Relaxed structures: La2HfO5

One point defect at a time was put into La2HfO5: O vacancy (site 3 of 3); Hf interstitial. The perfect cell has 48 atoms. Its lattice was held, and the atoms relaxed.

La2HfO5 (C2/c), relaxed in HSE06:
{"group": "C2/c", "cell": {"a": 11.728, "b": 5.611, "c": 7.868, "beta": 110.4}, "sites": [["Hf", "4a", 0, 0, 0], ["La", "8f", 0.1719, 0.474, 0.3326], ["O", "4e", 0, 0.1354, 0.25], ["O", "8f", 0.1364, 0.2476, 0.0338], ["O", "8f", 0.1477, 0.2405, 0.6036]]}

La2HfO5 (C2/c), relaxed in PBEsol:
{"group": "C2/c", "cell": {"a": 11.633, "b": 5.578, "c": 7.846, "beta": 110.51}, "sites": [["Hf", "4a", 0, 0, 0], ["La", "8f", 0.1716, 0.4737, 0.3332], ["O", "4e", 0, 0.1345, 0.25], ["O", "8f", 0.1388, 0.2468, 0.0372], ["O", "8f", 0.1474, 0.2431, 0.6026]]}

La2HfO5 (C2/c), relaxed in r2SCAN:
{"group": "C2/c", "cell": {"a": 11.719, "b": 5.624, "c": 7.889, "beta": 110.49}, "sites": [["Hf", "4a", 0, 0, 0], ["La", "8f", 0.1712, 0.4739, 0.3325], ["O", "4e", 0, 0.132, 0.25], ["O", "8f", 0.1366, 0.2476, 0.0346], ["O", "8f", 0.1473, 0.2408, 0.6031]]}

La2HfO5 (C2/c), relaxed in r2SCAN+D3(BJ):
{"group": "C2/c", "cell": {"a": 11.679, "b": 5.61, "c": 7.872, "beta": 110.53}, "sites": [["Hf", "4a", 0, 0, 0], ["La", "8f", 0.1709, 0.4735, 0.3324], ["O", "4e", 0, 0.1323, 0.25], ["O", "8f", 0.1369, 0.2476, 0.035], ["O", "8f", 0.1472, 0.2413, 0.603]]}

A neutral O vacancy (site 3 of 3) in La2HfO5 (C2/c), 48-atom cell, relaxed in HSE06:
47
Lattice="2.7442 0 -7.3734 -5.8642 -8.4167 -0.0011 -5.8642 8.4167 -0.0011" pbc="T T T"
Hf -3.109 -2.8 -7.372
O -1.601 -1.411 -7.105
O -7.473 1.393 -7.112
O -1.603 4.186 -7.104
O -1.658 -4.148 -6.621
O -7.551 -1.354 -6.625
O -1.678 1.451 -6.628
La -5.589 5.477 -6.161
La -5.607 -0.135 -6.145
La 0.267 2.662 -6.143
O -3.813 -7.67 -5.536
O -3.751 -2.052 -5.467
O -3.808 3.543 -5.531
La -1.982 -0.134 -4.947
La -7.869 2.691 -4.907
La -2.03 5.468 -4.92
O -0.045 -1.356 -4.454
O -5.967 -4.178 -4.439
O -5.954 1.444 -4.442
O -6.053 -1.455 -4.003
O -6.016 4.171 -3.97
O -0.138 1.386 -3.944
Hf -4.535 -2.825 -3.69
Hf -10.344 0.008 -3.688
Hf -4.494 2.792 -3.686
O -2.979 -4.122 -3.411
O -8.842 -1.384 -3.411
O -3.014 1.356 -3.429
O -8.892 1.368 -2.939
O -3.048 4.136 -2.919
La -6.954 0.121 -2.468
La -6.959 -5.463 -2.449
La -1.047 -2.649 -2.449
O -5.223 -3.619 -1.847
O -5.176 2.05 -1.845
O -5.183 7.681 -1.849
La -3.38 -5.462 -1.231
La -9.255 -2.671 -1.221
La -3.388 0.161 -1.219
O -1.447 1.359 -0.765
O -7.305 4.177 -0.769
O -7.304 -1.45 -0.737
O -1.524 -1.371 -0.3
O -7.378 1.428 -0.264
O -7.377 -4.176 -0.217
Hf -5.864 -8.408 -0.006
Hf -5.868 2.814 -0.01

A neutral O vacancy (site 3 of 3) in La2HfO5 (C2/c), 48-atom cell, relaxed in PBEsol:
47
Lattice="2.7359 0 -7.3537 -5.8164 -8.3674 0.0102 -5.8164 8.3674 0.0102" pbc="T T T"
O -1.551 -1.405 -7.057
O -7.382 1.382 -7.049
O -1.555 4.154 -7.045
O -1.629 -4.132 -6.604
O -7.481 -1.36 -6.596
O -1.646 1.425 -6.618
La -5.546 -0.135 -6.113
La 0.286 2.644 -6.127
La -5.523 5.446 -6.136
O -3.778 -7.622 -5.511
O -3.763 3.518 -5.507
O -3.695 -2.04 -5.427
La -1.958 -0.13 -4.932
La -7.803 2.677 -4.876
La -2.02 5.433 -4.899
O -5.913 -4.163 -4.401
O -0.036 -1.358 -4.43
O -5.905 1.424 -4.406
O -6.009 -1.448 -4.003
O -0.149 1.377 -3.953
O -5.975 4.146 -3.975
Hf -4.504 -2.823 -3.671
Hf -10.25 0.012 -3.654
Hf -4.453 2.776 -3.666
O -2.921 -4.072 -3.365
O -8.749 -1.373 -3.36
O -2.98 1.332 -3.39
O -8.809 1.378 -2.923
O -3.013 4.118 -2.912
La -6.891 -5.432 -2.426
La -1.018 -2.636 -2.446
La -6.883 0.119 -2.445
O -5.173 -3.609 -1.825
O -5.131 2.035 -1.831
O -5.135 7.643 -1.833
La -3.355 -5.429 -1.213
La -9.191 -2.657 -1.197
La -3.37 0.166 -1.202
O -1.441 1.364 -0.751
O -7.251 -1.43 -0.706
O -7.244 4.168 -0.743
O -1.533 -1.358 -0.333
O -7.333 1.423 -0.269
O -7.327 -4.148 -0.224
Hf -5.818 -8.358 0.005
Hf -5.805 -2.778 0.011
Hf -5.82 2.803 -0.005

A neutral O vacancy (site 3 of 3) in La2HfO5 (C2/c), 48-atom cell, relaxed in r2SCAN:
47
Lattice="2.7524 0 -7.3928 -5.8594 -8.4363 0.0073 -5.8594 8.4363 0.0073" pbc="T T T"
Hf -3.098 -2.805 -7.381
O -1.589 -1.416 -7.12
O -7.458 1.396 -7.111
O -1.59 4.192 -7.106
O -1.652 -4.16 -6.637
O -7.542 -1.362 -6.631
O -1.67 1.448 -6.645
La 0.282 2.666 -6.158
La -5.569 5.489 -6.168
La -5.588 -0.135 -6.149
O -3.804 -7.705 -5.544
O -3.738 -2.073 -5.468
O -3.794 3.531 -5.538
La -1.98 -0.135 -4.958
La -7.863 2.698 -4.908
La -2.031 5.479 -4.927
O -0.032 -1.362 -4.46
O -5.949 -4.188 -4.437
O -5.942 1.443 -4.439
O -6.039 -1.457 -4.006
O -0.134 1.39 -3.958
O -6.006 4.181 -3.977
Hf -4.529 -2.838 -3.691
Hf -10.329 0.009 -3.681
Hf -4.487 2.798 -3.689
O -2.965 -4.127 -3.406
O -8.83 -1.387 -3.4
O -3.009 1.354 -3.428
O -8.885 1.378 -2.938
O -3.046 4.147 -2.925
La -1.036 -2.654 -2.457
La -6.94 0.121 -2.461
La -6.944 -5.477 -2.444
O -5.217 -3.606 -1.837
O -5.171 2.071 -1.841
O -5.174 7.723 -1.846
La -3.382 -5.474 -1.227
La -9.257 -2.678 -1.21
La -3.389 0.163 -1.217
O -1.442 1.365 -0.761
O -7.292 4.188 -0.756
O -7.296 -1.452 -0.721
O -1.525 -1.371 -0.307
O -7.373 1.432 -0.26
O -7.368 -4.187 -0.212
Hf -5.859 -8.427 0.002
Hf -5.864 2.821 -0.003

A neutral Hf interstitial in La2HfO5 (C2/c), 48-atom cell, spin-polarized, relaxed in HSE06:
49
Lattice="2.7442 0 -7.3734 -5.8642 -8.4167 -0.0011 -5.8642 8.4167 -0.0011" pbc="T T T"
O -1.645 -1.38 -7.229
O -7.46 1.358 -7.132
Hf -3.272 2.762 -6.983
O -1.636 4.091 -7.006
O -7.517 -1.39 -6.734
O -1.661 1.452 -6.703
O -1.757 -4.124 -6.637
La 0.207 -2.842 -6.269
La -5.594 0.034 -6.271
La 0.203 2.698 -6.251
O -3.731 -7.86 -5.559
O -3.671 -2.071 -5.55
O -3.958 4.024 -5.487
La -2.424 -5.867 -5.182
La -7.78 -2.912 -4.966
La -2.087 -0.064 -4.983
O -5.743 -4.162 -4.515
O -0.054 -1.36 -4.47
O -6.246 1.917 -4.411
O -5.91 -1.402 -4.149
O -0.016 1.417 -4.074
Hf -4.391 -2.767 -3.759
Hf -4.218 2.713 -3.829
Hf -4.486 8.39 -3.732
O -2.711 -4.159 -3.376
O -8.83 -1.421 -3.414
O -2.709 1.48 -3.302
O -2.736 4.112 -3.079
O -3.087 -1.352 -2.986
O -8.808 1.447 -3.016
O -5.453 4.283 -2.989
La -6.811 -5.492 -2.493
La -7.001 -0.103 -2.549
Hf -6.89 2.866 -2.465
La -1.085 -2.425 -2.411
O -5.114 1.713 -2.102
O -5.16 -3.438 -1.909
O -5.196 7.724 -1.904
La -3.415 0.246 -1.287
La -3.467 5.564 -1.325
La -3.646 -5.367 -1.216
O -7.438 4.183 -0.768
O -7.446 -1.437 -0.699
O -1.352 1.401 -0.712
O -7.4 1.596 -0.639
O -7.4 -4.16 -0.347
O -1.523 -1.356 -0.322
Hf -5.843 8.367 -0.052
Hf -5.912 -2.737 -0.042

A neutral Hf interstitial in La2HfO5 (C2/c), 48-atom cell, spin-polarized, relaxed in PBEsol:
49
Lattice="2.7359 0 -7.3537 -5.8164 -8.3674 0.0102 -5.8164 8.3674 0.0102" pbc="T T T"
O -1.603 -1.372 -7.18
O -7.369 1.352 -7.075
Hf -3.22 2.742 -6.978
O -1.599 4.067 -6.982
O -7.424 -1.385 -6.702
O -1.635 1.428 -6.667
O -1.735 -4.105 -6.608
La 0.223 -2.829 -6.252
La -5.524 0.01 -6.225
La 0.231 2.667 -6.23
O -3.705 -7.808 -5.539
O -3.644 -2.034 -5.528
O -3.911 3.987 -5.467
La -2.398 -5.835 -5.164
La -2.048 -0.075 -4.954
La -7.712 -2.904 -4.941
O -5.697 -4.156 -4.484
O -0.042 -1.358 -4.451
O -6.167 1.877 -4.361
O -5.871 -1.405 -4.141
O -0.046 1.394 -4.082
Hf -4.178 2.707 -3.806
Hf -4.344 -2.764 -3.74
Hf -4.438 8.351 -3.704
O -2.674 -4.135 -3.351
O -8.738 -1.414 -3.38
O -2.689 1.466 -3.28
O -2.705 4.1 -3.072
O -3.064 -1.332 -2.971
O -8.715 1.451 -2.993
O -5.407 4.268 -2.979
La -6.736 -5.455 -2.476
La -6.927 -0.113 -2.531
Hf -6.833 2.858 -2.45
La -1.073 -2.399 -2.4
O -5.072 1.753 -2.028
O -5.118 -3.402 -1.892
O -5.14 7.676 -1.883
La -3.388 0.246 -1.27
La -3.446 5.533 -1.319
La -3.635 -5.337 -1.193
O -7.378 4.16 -0.766
O -7.398 -1.422 -0.683
O -1.334 1.399 -0.717
O -7.352 1.587 -0.639
O -7.354 -4.137 -0.351
O -1.525 -1.338 -0.325
Hf -5.872 -2.719 -0.031
Hf -5.79 8.32 -0.04

A neutral Hf interstitial in La2HfO5 (C2/c), 48-atom cell, spin-polarized, relaxed in r2SCAN:
49
Lattice="2.7524 0 -7.3928 -5.8594 -8.4363 0.0073 -5.8594 8.4363 0.0073" pbc="T T T"
O -1.632 -1.378 -7.23
O -7.442 1.361 -7.136
Hf -3.243 2.753 -7.023
O -1.62 4.1 -7.034
O -7.501 -1.394 -6.74
O -1.643 1.448 -6.702
O -1.736 -4.133 -6.647
La 0.231 -2.854 -6.261
La -5.572 0.027 -6.26
La 0.228 2.699 -6.257
O -3.73 -7.884 -5.568
O -3.66 -2.089 -5.552
O -3.929 3.998 -5.511
La -2.414 -5.881 -5.196
La -7.775 -2.922 -4.97
La -2.076 -0.069 -4.983
O -5.74 -4.176 -4.509
O -0.039 -1.352 -4.478
O -6.215 1.866 -4.398
O -5.903 -1.413 -4.155
O -0.016 1.418 -4.074
Hf -4.384 -2.781 -3.757
Hf -4.22 2.723 -3.846
Hf -4.468 8.42 -3.728
O -2.724 -4.166 -3.379
O -8.811 -1.421 -3.404
O -2.723 1.481 -3.305
O -2.753 4.125 -3.077
O -5.502 4.295 -3.092
O -3.093 -1.353 -2.979
O -8.796 1.452 -3.015
La -6.805 -5.497 -2.486
La -6.975 -0.107 -2.543
Hf -6.899 2.871 -2.479
La -1.081 -2.424 -2.417
O -5.101 1.806 -2.038
O -5.16 -3.422 -1.902
O -5.182 7.753 -1.898
La -3.413 0.25 -1.275
La -3.463 5.588 -1.317
La -3.651 -5.378 -1.212
O -7.4 4.189 -0.776
O -7.435 -1.446 -0.686
O -1.343 1.404 -0.717
O -7.399 1.597 -0.631
O -7.385 -4.172 -0.332
O -1.523 -1.359 -0.313
Hf -5.904 -2.741 -0.028
Hf -5.837 8.387 -0.042

A neutral Hf interstitial in La2HfO5 (C2/c), 48-atom cell, spin-polarized, relaxed in r2SCAN+D3(BJ):
49
Lattice="2.7471 0 -7.377 -5.8393 -8.4147 0.0105 -5.8393 8.4147 0.0105" pbc="T T T"
O -1.615 -1.366 -7.196
O -7.412 1.357 -7.12
Hf -3.178 2.72 -7.07
O -1.57 4.094 -7.027
O -7.477 -1.388 -6.703
O -1.588 1.437 -6.668
O -1.689 -4.116 -6.624
La 0.261 -2.862 -6.193
La -5.54 0.04 -6.225
La 0.263 2.69 -6.213
O -3.734 -7.836 -5.555
O -3.632 -2.092 -5.517
O -3.856 3.95 -5.539
La -2.376 -5.862 -5.196
La -7.752 -2.919 -4.951
La -2.07 -0.068 -4.958
O -5.754 -4.165 -4.471
O -0.024 -1.324 -4.47
O -6.163 1.725 -4.357
O -5.884 -1.416 -4.14
O -0.025 1.426 -4.018
Hf -4.233 2.722 -3.884
Hf -4.374 -2.786 -3.734
Hf -10.283 0.006 -3.692
O -2.766 -4.169 -3.357
O -8.767 -1.403 -3.382
O -5.644 4.269 -3.392
O -2.755 1.473 -3.294
O -3.083 -1.356 -2.951
O -8.751 1.455 -3.011
O -2.815 4.129 -3.05
La -6.819 -5.464 -2.464
La -6.939 -0.116 -2.532
Hf -6.915 2.853 -2.523
La -1.075 -2.421 -2.425
O -5.15 -3.412 -1.881
O -5.087 1.976 -1.923
O -5.154 7.71 -1.881
La -3.402 0.255 -1.257
La -3.43 5.604 -1.272
La -3.64 -5.357 -1.205
O -7.299 4.166 -0.815
O -7.401 -1.447 -0.664
O -1.347 1.39 -0.727
O -7.385 1.581 -0.635
O -7.337 -4.171 -0.306
O -1.521 -1.367 -0.3
Hf -5.866 -2.729 -0.008
Hf -5.824 8.359 -0.037
